Relaxed structures: Mg12Zn12S11ClSe12

A second Cl atom was put on S sites at different distances from the first, in Cl-doped MgZnSSe. All runs used one cell of 48 atoms, in which the atoms and the lattice relaxed.

Mg12Zn12S11ClSe12 (P3m1), spin-polarized, relaxed in PBE:
{"group": "P3m1", "cell": {"a": 8.133, "c": 19.907}, "sites": [["Cl", "1a", 0, 0, 0.8838], ["Mg", "1a", 0, 0, 0.4928], ["Mg", "1b", "1/3", "2/3", 0.6715], ["Mg", "1c", "2/3", "1/3", 0.1628], ["Mg", "3d", 0.1669, 0.3338, 0.163], ["Mg", "3d", 0.3346, 0.1673, 0.6728], ["Mg", "3d", 0.5003, 0.0006, 0.4927], ["S", "1b", "1/3", "2/3", 0.2015], ["S", "1c", "2/3", "1/3", 0.038], ["S", "3d", 0.1669, 0.3338, 0.0378], ["S", "3d", 0.3332, 0.1666, 0.2012], ["S", "3d", 0.5012, 0.0025, 0.8835], ["Se", "1a", 0, 0, 0.3624], ["Se", "1b", "1/3", "2/3", 0.5421], ["Se", "1c", "2/3", "1/3", 0.7222], ["Se", "3d", 0.1666, 0.3332, 0.7221], ["Se", "3d", 0.3332, 0.1666, 0.543], ["Se", "3d", 0.5001, 0.0002, 0.3623], ["Zn", "1a", 0, 0, 0.0134], ["Zn", "1b", "1/3", "2/3", 0.3204], ["Zn", "1c", "2/3", "1/3", 0.8465], ["Zn", "3d", 0.1823, 0.3646, 0.8453], ["Zn", "3d", 0.3332, 0.1666, 0.32], ["Zn", "3d", 0.5009, 0.0018, 0.0037]]}

Mg6Zn6S5ClSe6 (Cm), close pair, relaxed in PBE:
{"group": "Cm", "cell": {"a": 14.189, "b": 8.205, "c": 19.924, "beta": 90.04}, "sites": [["Cl", "2a", 0.1737, 0, 0.9555], ["Cl", "2a", 0.4989, 0.5, 0.1181], ["Mg", "2a", 0.0002, 0, 0.5072], ["Mg", "2a", 0.0007, 0.5, 0.5065], ["Mg", "2a", 0.1673, 0.5, 0.8358], ["Mg", "2a", 0.1675, 0, 0.8303], ["Mg", "2a", 0.3325, 0.5, 0.3283], ["Mg", "2a", 0.3326, 0, 0.3299], ["Mg", "4b", 0.0838, 0.2501, 0.3277], ["Mg", "4b", 0.2498, 0.2508, 0.5072], ["Mg", "4b", 0.4161, 0.2495, 0.835], ["S", "2a", 0.0001, 0.5, 0.1186], ["S", "2a", 0.1653, 0.5, 0.9615], ["S", "2a", 0.3335, 0.5, 0.7983], ["S", "2a", 0.334, 0, 0.7964], ["S", "4b", 0.0833, 0.2507, 0.7982], ["S", "4b", 0.2491, 0.2521, 0.1172], ["S", "4b", 0.4155, 0.2437, 0.9606], ["Se", "2a", 0.0003, 0, 0.6379], ["Se", "2a", 0.0006, 0.5, 0.6371], ["Se", "2a", 0.1664, 0.5, 0.2797], ["Se", "2a", 0.1667, 0, 0.2783], ["Se", "2a", 0.3331, 0, 0.4591], ["Se", "2a", 0.3335, 0.5, 0.458], ["Se", "4b", 0.0834, 0.2494, 0.4575], ["Se", "4b", 0.2501, 0.2505, 0.6376], ["Se", "4b", 0.4162, 0.2496, 0.2804], ["Zn", "2a", 0.1658, 0.5, 0.1555], ["Zn", "2a", 0.1803, 0, 0.1545], ["Zn", "2a", 0.3335, 0.5, 0.6787], ["Zn", "2a", 0.3338, 0, 0.6771], ["Zn", "2a", 0.4866, 0.5, 0.9874], ["Zn", "2a", 0.4987, 0, 0.9988], ["Zn", "4b", 0.0834, 0.2504, 0.6785], ["Zn", "4b", 0.2581, 0.2738, 0.9986], ["Zn", "4b", 0.4083, 0.2267, 0.1573]]}

Mg6Zn6S5ClSe6 (P3m1), middle pair, relaxed in PBE:
{"group": "P3m1", "cell": {"a": 8.211, "c": 19.915}, "sites": [["Cl", "1a", 0, 0, 0.0431], ["Cl", "1b", "1/3", "2/3", 0.8827], ["Mg", "1a", 0, 0, 0.1673], ["Mg", "1b", "1/3", "2/3", 0.4932], ["Mg", "1c", "2/3", "1/3", 0.6701], ["Mg", "3d", 0.1654, 0.3308, 0.6721], ["Mg", "3d", 0.3323, 0.1662, 0.4931], ["Mg", "3d", 0.5004, 0.0009, 0.1656], ["S", "1c", "2/3", "1/3", 0.2027], ["S", "3d", 0.002, 0.501, 0.04], ["S", "3d", 0.1665, 0.333, 0.2021], ["S", "3d", 0.3323, 0.1662, 0.883], ["Se", "1a", 0, 0, 0.7216], ["Se", "1b", "1/3", "2/3", 0.3623], ["Se", "1c", "2/3", "1/3", 0.5407], ["Se", "3d", 0.1667, 0.3335, 0.5421], ["Se", "3d", 0.3331, 0.1665, 0.3625], ["Se", "3d", 0.5, 0, 0.7197], ["Zn", "1a", 0, 0, 0.8471], ["Zn", "1b", "1/3", "2/3", 0.0118], ["Zn", "1c", "2/3", "1/3", 0.322], ["Zn", "3d", 0.1666, 0.3332, 0.3217], ["Zn", "3d", 0.3756, 0.1878, 0.0004], ["Zn", "3d", 0.5175, 0.035, 0.8427]]}

Mg6Zn6S5ClSe6 (Cm), far pair, relaxed in PBE:
{"group": "Cm", "cell": {"a": 14.175, "b": 8.183, "c": 20.033, "beta": 90.01}, "sites": [["Cl", "2a", 0.0006, 0, 0.1171], ["Cl", "2a", 0.3332, 0.5, 0.8062], ["Mg", "2a", 0.0004, 0.5, 0.5052], ["Mg", "2a", 0.002, 0, 0.5047], ["Mg", "2a", 0.1586, 0.5, 0.8428], ["Mg", "2a", 0.1669, 0, 0.8399], ["Mg", "2a", 0.3328, 0.5, 0.3279], ["Mg", "2a", 0.3335, 0, 0.3275], ["Mg", "4b", 0.0836, 0.2511, 0.3258], ["Mg", "4b", 0.2487, 0.2475, 0.5049], ["Mg", "4b", 0.4205, 0.2376, 0.8428], ["S", "2a", 0.0013, 0.5, 0.118], ["S", "2a", 0.1669, 0.5, 0.9641], ["S", "2a", 0.1673, 0, 0.963], ["S", "2a", 0.3331, 0, 0.7983], ["S", "4b", 0.0833, 0.2496, 0.7987], ["S", "4b", 0.2494, 0.2517, 0.1177], ["S", "4b", 0.4165, 0.25, 0.9643], ["Se", "2a", 0, 0.5, 0.6363], ["Se", "2a", 0.0045, 0, 0.6361], ["Se", "2a", 0.1668, 0, 0.2786], ["Se", "2a", 0.1674, 0.5, 0.2786], ["Se", "2a", 0.3333, 0.5, 0.459], ["Se", "2a", 0.3338, 0, 0.4571], ["Se", "4b", 0.083, 0.2507, 0.4558], ["Se", "4b", 0.2476, 0.2434, 0.6363], ["Se", "4b", 0.4163, 0.2509, 0.2788], ["Zn", "2a", 0.0007, 0.5, 0.9989], ["Zn", "2a", 0.001, 0, 0.9893], ["Zn", "2a", 0.167, 0.5, 0.1541], ["Zn", "2a", 0.1823, 0, 0.1553], ["Zn", "2a", 0.3333, 0.5, 0.6451], ["Zn", "2a", 0.336, 0, 0.6795], ["Zn", "4b", 0.0819, 0.2541, 0.6799], ["Zn", "4b", 0.2494, 0.2497, 0.9983], ["Zn", "4b", 0.4087, 0.2265, 0.1554]]}
